Relaxed structures: Pb2ZrTiO6

One point defect at a time was put into Pb2ZrTiO6: O vacancy (next to 1 Ti); O vacancy (next to 1 Zr); Pb vacancy. The perfect cell has 30 atoms. Its lattice was held, and the atoms relaxed.

A neutral O vacancy (next to 1 Ti) in Pb2ZrTiO6 (P4mm), 30-atom cell, relaxed in PBE:
29
Lattice="-5.6615 0 4.4688 0 -5.6615 4.4688 5.6615 5.6615 4.4688" pbc="T T T"
Zr 2.885 2.885 2.327
O -1.33 -1.33 2.629
O 1.478 1.478 2.833
Ti -0.083 -0.083 2.926
Pb -0.112 -3.44 4.863
Pb -3.44 -0.112 4.863
O 0.082 0.082 4.895
O -2.876 -2.876 4.959
O 2.842 2.842 4.975
Ti 0.018 0.018 6.71
Zr 2.858 2.858 6.949
Zr -2.873 -2.873 6.988
O -1.211 -4.171 7.143
O -4.171 -1.211 7.143
O -4.302 -4.302 7.226
O -1.303 -1.303 7.225
O 1.406 -1.31 7.21
O -1.31 1.406 7.21
O 4.278 1.343 7.343
O 1.359 1.359 7.261
O 1.343 4.278 7.343
Pb 0.095 -2.716 8.788
Pb -2.716 0.095 8.788
Pb 2.764 -0.013 8.861
Pb -0.013 2.764 8.861
O -2.821 -2.821 9.297
O 0.008 0.008 9.553
Ti 0.007 0.007 11.31
O -1.353 -1.353 11.8

A neutral O vacancy (next to 1 Ti) in Pb2ZrTiO6 (P4mm), 30-atom cell, relaxed in r2SCAN+rVV10:
29
Lattice="-5.6406 0 4.2671 0 -5.6406 4.2671 5.6406 5.6406 4.2671" pbc="T T T"
Zr 2.866 2.866 2.348
O -1.312 -1.312 2.378
O 1.436 1.436 2.743
Ti -0.075 -0.075 2.779
Pb -0.034 -3.394 4.631
O -2.829 -2.829 4.639
Pb -3.394 -0.034 4.631
O 0.055 0.055 4.707
O 2.819 2.819 4.663
Ti 0.002 0.002 6.531
Zr -2.84 -2.84 6.678
Zr 2.868 2.868 6.67
O -4.279 -4.279 6.774
O -1.206 -4.158 6.796
O -4.158 -1.206 6.796
O 1.385 -1.322 6.939
O -1.322 1.385 6.939
O 1.363 1.363 6.929
O -1.325 -1.325 6.956
O 4.278 1.333 6.952
O 1.333 4.278 6.952
Pb 0.081 -2.756 8.494
Pb 2.769 0.017 8.521
Pb -2.756 0.081 8.494
Pb 0.017 2.769 8.521
O -2.884 -2.884 8.887
O 0.005 0.005 8.987
Ti 0.01 0.01 10.749
O -1.334 -1.334 11.252

A neutral O vacancy (next to 1 Zr) in Pb2ZrTiO6 (P4mm), 30-atom cell, relaxed in PBE:
29
Lattice="-5.6615 0 4.4688 0 -5.6615 4.4688 5.6615 5.6615 4.4688" pbc="T T T"
O -0.05 -0.05 0.648
Ti 0.016 0.016 2.389
O 1.363 1.363 2.592
O -1.364 -1.364 2.882
Zr 2.736 2.736 2.858
Pb 0.035 -2.833 4.372
Pb -2.833 0.035 4.372
O -2.817 -2.817 4.831
O 2.928 2.928 4.894
O 0.011 0.011 5.092
Zr -2.806 -2.806 6.771
Ti -0.008 -0.008 6.845
Zr 2.852 2.852 6.902
O 1.501 -1.264 7.147
O -1.264 1.501 7.147
O -1.359 -1.359 7.227
O -4.257 -4.257 7.3
O -1.399 -4.274 7.316
O -4.274 -1.399 7.316
O 1.41 1.41 7.312
O 4.328 1.411 7.296
O 1.411 4.328 7.296
Pb 2.853 0.046 8.82
Pb 0.046 2.853 8.82
Pb -0.477 -2.86 9.217
Pb -2.86 -0.477 9.217
O -0.056 -0.056 9.567
Ti 0.003 0.003 11.32
O -1.329 -1.329 11.77

A neutral O vacancy (next to 1 Zr) in Pb2ZrTiO6 (P4mm), 30-atom cell, relaxed in r2SCAN+rVV10:
29
Lattice="-5.6406 0 4.2671 0 -5.6406 4.2671 5.6406 5.6406 4.2671" pbc="T T T"
O -0.076 -0.076 0.578
Ti 0 0 2.331
O 1.353 1.353 2.434
Zr 2.727 2.727 2.631
O -1.366 -1.366 2.773
Pb -0.004 -2.834 4.25
Pb -2.834 -0.004 4.25
O -2.822 -2.822 4.606
O 2.959 2.959 4.632
O 0.044 0.044 4.782
Zr -2.807 -2.807 6.535
Ti 0.002 0.002 6.544
Zr 2.822 2.822 6.624
O -1.346 -1.346 6.849
O 1.503 -1.252 6.785
O -1.252 1.503 6.785
O -1.399 -4.272 6.997
O -4.247 -4.247 7.023
O -4.272 -1.399 6.997
O 1.394 1.394 6.969
O 4.318 1.402 6.965
O 1.402 4.318 6.965
Pb 2.848 0.004 8.482
Pb 0.004 2.848 8.482
Pb -0.421 -2.839 8.82
Pb -2.839 -0.421 8.82
O -0.019 -0.019 9.062
Ti 0.01 0.01 10.826
O -1.322 -1.322 11.187

A neutral Pb vacancy in Pb2ZrTiO6 (P4mm), 30-atom cell, relaxed in PBE:
29
Lattice="-5.6615 0 4.4688 0 -5.6615 4.4688 5.6615 5.6615 4.4688" pbc="T T T"
Ti 0.16 -0.007 2.441
Zr 2.783 2.712 2.565
O -1.373 -1.355 2.798
O 1.234 1.442 2.971
Pb -2.835 0 4.156
Pb -0.145 -2.678 4.489
Pb -0.18 2.569 4.601
O 2.832 3.023 4.777
O -2.808 -2.265 5.086
O -5.109 -0.047 5.189
O -0.625 -0.11 5.268
Zr 2.873 2.817 6.697
Zr -2.886 -2.706 7.032
Ti -0.205 -0.085 7.05
O 1.451 -1.28 7.118
O -4.238 -4.312 7.217
O 4.348 1.432 7.189
O 1.392 1.486 7.229
O -1.43 -4.375 7.275
O 1.488 4.373 7.26
O -1.305 1.416 7.407
O -1.288 -1.532 7.555
O -4.361 -1.407 7.555
Pb 2.711 -0.041 8.65
Pb 0.08 2.897 8.762
O 0.192 0.017 9.441
O -2.813 -3.47 9.497
Ti 0 0.042 11.173
O -1.265 -1.389 11.631

A neutral Pb vacancy in Pb2ZrTiO6 (P4mm), 30-atom cell, relaxed in r2SCAN+rVV10:
29
Lattice="-5.6406 0 4.2671 0 -5.6406 4.2671 5.6406 5.6406 4.2671" pbc="T T T"
Ti 0.165 0.006 2.297
Zr 2.761 2.729 2.452
O -1.315 -1.353 2.593
O 1.208 1.464 2.833
Pb -2.793 0.01 3.931
Pb -0.135 -2.566 4.392
Pb -0.141 2.562 4.447
O 2.784 3.001 4.598
O -2.757 -2.292 4.731
O -5.031 -0.019 4.848
O -0.658 -0.091 4.975
Zr 2.86 2.776 6.529
Zr -2.884 -2.707 6.716
O -4.212 -4.293 6.769
O 1.446 -1.257 6.769
Ti -0.205 -0.07 6.804
O -1.427 -4.385 6.853
O 4.328 1.386 6.942
O 1.496 4.382 6.897
O 1.345 1.464 6.959
O -1.317 1.419 7.09
O -1.251 -1.567 7.186
O -4.317 -1.37 7.207
Pb 2.678 -0.077 8.396
Pb 0.029 2.875 8.455
O -2.799 -3.451 8.983
O 0.123 -0.028 8.97
Ti -0.013 0.037 10.72
O -1.252 -1.404 11.165
